Relaxed structures: Ca3Ag3As2Sb

In Ca3Ag3As2Sb, one Ag atom in 18 was replaced by Zn or Au. All runs used one cell of 54 atoms, in which the atoms and the lattice relaxed.

Ca3Ag3As2Sb (P31m), relaxed in r2SCAN (our DFT code):
{"group": "P31m", "cell": {"a": 7.32, "c": 4.354}, "sites": [["Ag", "3c", 0, 0.7423, 0.5], ["As", "2b", "1/3", "2/3", 0.5], ["Ca", "3c", 0, 0.4289, 0.9999], ["Sb", "1a", 0, 0, 0.0001]]}

Ca3Ag3As2Sb (P31m), relaxed in PBEsol (our DFT code):
{"group": "P31m", "cell": {"a": 7.211, "c": 4.321}, "sites": [["Ag", "3c", 0, 0.2571, 0.4999], ["As", "2b", "1/3", "2/3", 0.5], ["Ca", "3c", 0, 0.5706, 0.0001], ["Sb", "1a", 0, 0, 0.9999]]}

Ca3Ag3As2Sb (P31m), relaxed in HSE06 (our DFT code):
{"group": "P31m", "cell": {"a": 7.356, "c": 4.361}, "sites": [["Ag", "3c", 0, 0.2581, 0.5001], ["As", "2b", "1/3", "2/3", 0.5], ["Ca", "3c", 0, 0.572, 0.9999], ["Sb", "1a", 0, 0, 0.9999]]}

Ca3Ag3As2Sb (P31m), relaxed in rev-vdW-DF2 (CP2K):
{"group": "P31m", "cell": {"a": 7.366, "c": 4.354}, "sites": [["Ag", "3c", 0, 0.7395, 0.4997], ["As", "2b", "1/3", "2/3", 0.5003], ["Ca", "3c", 0, 0.4269, 0.0001], ["Sb", "1a", 0, 0, 0]]}

Zn substituting for Ag in Ca3Ag3As2Sb (P31m), 1 in 18, relaxed in r2SCAN (our DFT code):
54
Lattice="7.3401 0 8.7145 -3.6615 6.3312 8.7073 -3.6615 -6.3312 8.7073" pbc="T T T"
Ca -1.563 -2.702 4.356
Sb 0.008 0 4.351
Ca 3.143 0 4.391
Ca -1.563 2.702 4.356
Ag 0.958 -1.622 6.53
Ag -1.891 0 6.545
Ag 5.448 0 6.536
Ag 0.958 1.622 6.53
Ca -1.564 -2.713 8.697
Sb 0.015 0 8.719
Ca 3.151 0 8.714
Sb 7.332 0 8.712
Ca -1.564 2.713 8.697
Ag -2.706 -4.705 10.876
As 0.04 -4.286 10.88
As -3.645 -2.12 10.887
As 3.668 -2.11 10.893
Ag 0.933 -1.656 10.891
Ag -1.879 0 10.883
Ag 5.443 0 10.894
Ag 0.933 1.656 10.891
As -3.645 2.12 10.887
As 3.668 2.11 10.893
As 0.04 4.286 10.88
Ag -2.706 4.705 10.876
Ca 2.106 -3.594 13.086
Ca -1.564 -2.714 13.062
Ca -4.212 0 13.05
Sb 0.015 0 13.062
Ca 3.15 0 13.075
Ca -1.564 2.714 13.062
Ca 2.106 3.594 13.086
As 0.017 -4.205 15.242
As -3.654 -2.116 15.228
Ag -6.375 -1.597 15.217
Ag -1.881 0 15.239
Ag -6.375 1.597 15.217
As -3.654 2.116 15.228
As 0.017 4.205 15.242
As 3.683 -2.12 15.253
Ag 0.967 -1.587 15.265
Ag 0.967 1.587 15.265
As 3.683 2.12 15.253
Ca 2.11 -3.626 17.423
Ca -1.56 -2.737 17.404
Ca -4.2 0 17.36
Ca 3.129 0 17.438
Ca -1.56 2.737 17.404
Ca 2.11 3.626 17.423
Sb -0.057 0 17.483
Ag 0.991 -1.65 19.602
Zn -1.894 0 19.603
Ag 0.991 1.65 19.602
Sb -0.061 0 21.717

Zn substituting for Ag in Ca3Ag3As2Sb (P31m), 1 in 18, relaxed in PBEsol (our DFT code):
54
Lattice="7.2337 0 8.6385 -3.6115 6.2377 8.634 -3.6115 -6.2377 8.634" pbc="T T T"
Ca -1.545 -2.67 4.316
Sb 0.003 0 4.313
Ca 3.098 0 4.345
Ca -1.545 2.67 4.316
Ag 0.942 -1.592 6.474
Ag -1.861 0 6.488
Ag 5.369 0 6.48
Ag 0.942 1.592 6.474
Ca -1.544 -2.674 8.627
Sb 0.012 0 8.646
Ca 3.104 0 8.638
Sb 7.226 0 8.637
Ca -1.544 2.674 8.627
Ag -2.677 -4.636 10.785
As 0.026 -4.212 10.789
As -3.601 -2.086 10.794
As 3.612 -2.081 10.798
Ag 0.917 -1.627 10.8
Ag -1.85 0 10.794
Ag 5.366 0 10.798
Ag 0.917 1.627 10.8
As -3.601 2.086 10.794
As 3.612 2.081 10.798
As 0.026 4.212 10.789
Ag -2.677 4.636 10.785
Ca -1.546 -2.677 12.95
Ca -4.148 0 12.941
Ca -1.546 2.677 12.95
Ca 2.074 -3.543 12.972
Sb 0.012 0 12.952
Ca 3.106 0 12.961
Ca 2.074 3.543 12.972
As 0.015 -4.145 15.111
As -3.604 -2.088 15.102
As 3.63 -2.089 15.12
Ag -6.286 -1.577 15.097
Ag 0.95 -1.57 15.13
Ag -1.858 0 15.107
Ag -6.286 1.577 15.097
Ag 0.95 1.57 15.13
As -3.604 2.088 15.102
As 3.63 2.089 15.12
As 0.015 4.145 15.111
Ca -4.137 0 17.224
Ca 2.074 -3.566 17.276
Ca -1.543 -2.697 17.255
Sb -0.047 0 17.312
Ca 3.088 0 17.286
Ca -1.543 2.697 17.255
Ca 2.074 3.566 17.276
Ag 0.956 -1.612 19.433
Zn -1.857 0 19.437
Ag 0.956 1.612 19.433
Sb -0.047 0 21.554

Zn substituting for Ag in Ca3Ag3As2Sb (P31m), 1 in 18, relaxed in HSE06 (our DFT code):
54
Lattice="7.3749 0 8.7321 -3.6793 6.3609 8.7254 -3.6793 -6.3609 8.7254" pbc="T T T"
Ca -1.568 -2.711 4.365
Sb 0.007 0 4.36
Ca 3.149 0 4.4
Ca -1.568 2.711 4.365
Ag 0.959 -1.631 6.543
Ag 5.472 0 6.548
Ag 0.959 1.631 6.543
Ag -1.9 0 6.556
Ca -1.57 -2.719 8.716
Sb 0.015 0 8.736
Ca 3.16 0 8.734
Sb 7.365 0 8.729
Ca -1.57 2.719 8.716
Ag -2.721 -4.727 10.898
As 0.043 -4.306 10.902
As -3.664 -2.129 10.909
As 3.685 -2.12 10.915
Ag 0.941 -1.661 10.913
Ag -1.888 0 10.905
Ag 5.47 0 10.915
Ag 0.941 1.661 10.913
As -3.664 2.129 10.909
As 3.685 2.12 10.915
As 0.043 4.306 10.902
Ag -2.721 4.727 10.898
Ca 2.12 -3.617 13.114
Ca -1.571 -2.721 13.091
Ca -4.233 0 13.079
Sb 0.014 0 13.09
Ca 3.159 0 13.101
Ca -1.571 2.721 13.091
Ca 2.12 3.617 13.114
As 0.015 -4.227 15.272
As -3.673 -2.126 15.261
As 3.7 -2.128 15.284
Ag -6.407 -1.613 15.254
Ag 0.969 -1.604 15.29
Ag -1.892 0 15.271
Ag -6.407 1.613 15.254
Ag 0.969 1.604 15.29
As -3.673 2.126 15.261
As 3.7 2.128 15.284
As 0.015 4.227 15.272
Ca -1.564 -2.744 17.439
Ca -4.227 0 17.397
Ca -1.564 2.744 17.439
Ca 2.122 -3.647 17.46
Sb -0.05 0 17.51
Ca 3.142 0 17.474
Ca 2.122 3.647 17.46
Ag 0.987 -1.655 19.64
Zn -1.894 0 19.644
Ag 0.987 1.655 19.64
Sb -0.052 0 21.772

Zn substituting for Ag in Ca3Ag3As2Sb (P31m), 1 in 18, relaxed in rev-vdW-DF2 (CP2K):
54
Lattice="7.393 0 8.6998 -3.6909 6.374 8.6952 -3.6909 -6.374 8.6952" pbc="T T T"
Ca -1.571 -2.713 4.346
Sb -0.001 0 4.34
Ca -1.571 2.713 4.346
Ca 3.144 0 4.379
Ag 0.977 -1.648 6.516
Ag -1.929 0 6.534
Ag 5.457 0 6.525
Ag 0.977 1.648 6.516
Ca -1.571 -2.716 8.686
Sb 0.014 0 8.706
Ca 3.155 0 8.7
Sb 7.383 0 8.696
Ca -1.571 2.716 8.686
Ag -2.717 -4.715 10.858
As 0.029 -4.306 10.866
As -3.677 -2.133 10.87
As 3.69 -2.128 10.875
Ag 0.946 -1.687 10.877
Ag -1.92 0 10.868
Ag 5.454 0 10.872
Ag 0.946 1.687 10.877
As -3.677 2.133 10.87
As 3.69 2.128 10.875
As 0.029 4.306 10.866
Ag -2.717 4.715 10.858
Ca -1.572 -2.718 13.043
Ca -4.258 0 13.035
Sb 0.013 0 13.044
Ca -1.572 2.718 13.043
Ca 2.128 -3.631 13.069
Ca 3.158 0 13.053
Ca 2.128 3.631 13.069
As 0.015 -4.232 15.217
As -3.683 -2.135 15.208
As 3.71 -2.136 15.229
Ag -6.406 -1.63 15.197
Ag 0.988 -1.618 15.246
Ag -1.925 0 15.213
Ag -6.406 1.63 15.197
Ag 0.988 1.618 15.246
As -3.683 2.135 15.208
As 3.71 2.136 15.229
As 0.015 4.232 15.217
Ca -4.245 0 17.344
Ca 2.128 -3.66 17.397
Ca -1.568 -2.743 17.376
Sb -0.061 0 17.444
Ca 3.134 0 17.408
Ca -1.568 2.743 17.376
Ca 2.128 3.66 17.397
Ag 1.004 -1.667 19.572
Zn -1.927 0 19.584
Ag 1.004 1.667 19.572
Sb -0.055 0 21.704

Au substituting for Ag in Ca3Ag3As2Sb (P31m), 1 in 18, relaxed in r2SCAN (our DFT code):
54
Lattice="7.3193 0 8.7009 -3.6597 6.3401 8.701 -3.6597 -6.3401 8.701" pbc="T T T"
Ca 3.149 0 4.349
Ca -1.567 -2.716 4.353
Sb 0.004 0 4.359
Ca -1.567 2.716 4.353
Ag -2.723 -4.713 6.513
Ag 0.951 -1.641 6.533
Ag -1.893 0 6.525
Ag 5.446 0 6.524
Ag 0.951 1.641 6.533
Ag -2.723 4.713 6.513
Ca -1.571 -2.72 8.688
Sb 0 0 8.696
Ca 3.142 0 8.696
Ca -1.571 2.72 8.688
Ag -2.72 -4.708 10.879
As -0.012 -4.214 10.876
As -3.647 -2.117 10.876
As 3.665 -2.109 10.876
Ag 0.953 -1.623 10.875
Ag -1.88 0 10.876
Ag 5.439 0 10.879
Ag 0.953 1.623 10.875
As -3.647 2.117 10.876
As 3.665 2.109 10.876
As -0.012 4.214 10.876
Ag -2.72 4.708 10.879
Ca 2.089 -3.634 13.034
Ca -4.182 0 13.047
Ca 2.089 3.634 13.034
Ca -1.568 -2.717 13.062
Sb 0.003 0 13.055
Ca 3.138 0 13.054
Ca -1.568 2.717 13.062
As 0.004 -4.226 15.228
As -3.66 -2.109 15.226
As 3.655 -2.115 15.225
Ag 0.939 -1.633 15.232
Ag -1.878 0 15.23
Ag 0.939 1.633 15.232
As -3.66 2.109 15.226
As 3.655 2.115 15.225
As 0.004 4.226 15.228
Ca 2.092 -3.625 17.4
Ca -1.568 -2.704 17.42
Sb -7.314 0 17.401
Ca -4.172 0 17.404
Sb -0.011 0 17.429
Ca 3.135 0 17.406
Ca -1.568 2.704 17.42
Ca 2.092 3.625 17.4
Ag 0.962 -1.648 19.576
Au -1.981 0 19.575
Ag 0.962 1.648 19.576
Sb -0.012 0 21.721

Au substituting for Ag in Ca3Ag3As2Sb (P31m), 1 in 18, relaxed in PBEsol (our DFT code):
54
Lattice="7.2085 0 8.6363 -3.6044 6.2442 8.6364 -3.6044 -6.2442 8.6364" pbc="T T T"
Ca -1.546 -2.679 4.32
Sb 0.003 0 4.329
Ca 3.102 0 4.317
Ca -1.546 2.679 4.32
Ag -2.682 -4.641 6.469
Ag 0.932 -1.612 6.483
Ag -1.859 0 6.478
Ag 5.364 0 6.475
Ag 0.932 1.612 6.483
Ag -2.682 4.641 6.469
Ca -1.548 -2.681 8.627
Sb 0.001 0 8.631
Ca 3.099 0 8.633
Ca -1.548 2.681 8.627
Ag -2.683 -4.642 10.798
As -0.011 -4.151 10.795
As -3.594 -2.084 10.795
As 3.609 -2.078 10.795
Ag 0.935 -1.596 10.794
Ag -1.846 0 10.795
Ag 5.363 0 10.798
Ag 0.935 1.596 10.794
As -3.594 2.084 10.795
As 3.609 2.078 10.795
As -0.011 4.151 10.795
Ag -2.683 4.642 10.798
Ca 2.056 -3.574 12.94
Ca -4.113 0 12.95
Ca 2.056 3.574 12.94
Ca -1.546 -2.68 12.962
Sb 0.002 0 12.958
Ca 3.095 0 12.956
Ca -1.546 2.68 12.962
As 0.003 -4.162 15.115
As -3.604 -2.078 15.113
As 3.6 -2.082 15.112
Ag 0.924 -1.606 15.117
Ag -1.847 0 15.116
Ag 0.924 1.606 15.117
As -3.604 2.078 15.113
As 3.6 2.082 15.112
As 0.003 4.162 15.115
Ca 2.058 -3.565 17.271
Ca -1.546 -2.669 17.286
Sb -7.205 0 17.27
Ca -4.108 0 17.274
Sb -0.007 0 17.291
Ca 3.092 0 17.276
Ca -1.546 2.669 17.286
Ca 2.058 3.565 17.271
Ag 0.937 -1.615 19.431
Au -1.929 0 19.431
Ag 0.937 1.615 19.431
Sb -0.007 0 21.571

Au substituting for Ag in Ca3Ag3As2Sb (P31m), 1 in 18, relaxed in HSE06 (our DFT code):
54
Lattice="7.3506 0 8.7147 -3.6754 6.3696 8.7148 -3.6754 -6.3696 8.7148" pbc="T T T"
Ca -1.571 -2.723 4.36
Sb 0.005 0 4.365
Ca 3.158 0 4.358
Ca -1.571 2.723 4.36
Ag -2.735 -4.731 6.524
Ag 0.955 -1.649 6.541
Ag -1.902 0 6.536
Ag 5.466 0 6.534
Ag 0.955 1.649 6.541
Ag -2.735 4.731 6.524
Ca -1.574 -2.728 8.704
Sb 0.001 0 8.711
Ca 3.15 0 8.711
Ca -1.574 2.728 8.704
Ag -2.728 -4.729 10.895
As -0.004 -4.242 10.893
As -3.664 -2.127 10.894
As 3.68 -2.118 10.894
Ag 0.957 -1.635 10.893
Ag -1.89 0 10.893
Ag 5.46 0 10.895
Ag 0.957 1.635 10.893
As -3.664 2.127 10.894
As 3.68 2.118 10.894
As -0.004 4.242 10.893
Ag -2.728 4.729 10.895
Ca 2.101 -3.654 13.057
Ca -1.571 -2.726 13.081
Ca -4.207 0 13.066
Sb 0.003 0 13.077
Ca 3.146 0 13.076
Ca -1.571 2.726 13.081
Ca 2.101 3.654 13.057
As -3.677 -2.12 15.25
As -3.677 2.12 15.25
As 0.004 -4.246 15.252
As 3.671 -2.123 15.251
Ag 0.944 -1.645 15.256
Ag -1.891 0 15.252
Ag 0.944 1.645 15.256
As 3.671 2.123 15.251
As 0.004 4.246 15.252
Ca 2.105 -3.647 17.428
Ca -1.573 -2.714 17.446
Sb -7.345 0 17.429
Ca -4.195 0 17.43
Ca 3.142 0 17.435
Ca -1.573 2.714 17.446
Ca 2.105 3.647 17.428
Sb -0.016 0 17.457
Ag 0.959 -1.658 19.606
Au -1.983 0 19.605
Ag 0.959 1.658 19.606
Sb -0.016 0 21.754

Au substituting for Ag in Ca3Ag3As2Sb (P31m), 1 in 18, relaxed in rev-vdW-DF2 (CP2K):
54
Lattice="7.3646 0 8.7004 -3.6824 6.3788 8.7005 -3.6824 -6.3788 8.7005" pbc="T T T"
Ca 3.154 0 4.349
Ca -1.57 -2.719 4.354
Sb 0.006 0 4.36
Ca -1.57 2.719 4.354
Ag -2.731 -4.724 6.509
Ag 0.967 -1.671 6.534
Ag -1.926 0 6.525
Ag 5.458 0 6.52
Ag 0.967 1.671 6.534
Ag -2.731 4.724 6.509
Ca -1.574 -2.725 8.687
Sb -0.001 0 8.694
Ca 3.148 0 8.696
Ca -1.574 2.725 8.687
Ag -2.726 -4.719 10.878
As -0.012 -4.236 10.876
As -3.669 -2.13 10.876
As 3.688 -2.122 10.876
Ag 0.97 -1.649 10.873
Ag -1.912 0 10.873
Ag 5.454 0 10.877
Ag 0.97 1.649 10.873
As -3.669 2.13 10.876
As 3.688 2.122 10.876
As -0.012 4.236 10.876
Ag -2.726 4.719 10.878
Ca 2.108 -3.666 13.034
Ca -4.221 0 13.046
Ca 2.108 3.666 13.034
Ca -1.571 -2.721 13.061
Sb 0.003 0 13.055
Ca 3.144 0 13.053
Ca -1.571 2.721 13.061
As 0.005 -4.252 15.228
As -3.683 -2.121 15.226
As 3.676 -2.128 15.225
Ag 0.954 -1.661 15.233
Ag -1.911 0 15.228
Ag 0.954 1.661 15.233
As -3.683 2.121 15.226
As 3.676 2.128 15.225
As 0.005 4.252 15.228
Ca 2.113 -3.66 17.399
Ca -1.572 -2.709 17.419
Sb -7.358 0 17.399
Ca -4.213 0 17.403
Sb -0.012 0 17.431
Ca 3.141 0 17.405
Ca -1.572 2.709 17.419
Ca 2.113 3.66 17.399
Ag 0.98 -1.677 19.577
Au -2.013 0 19.572
Ag 0.98 1.677 19.577
Sb -0.014 0 21.716
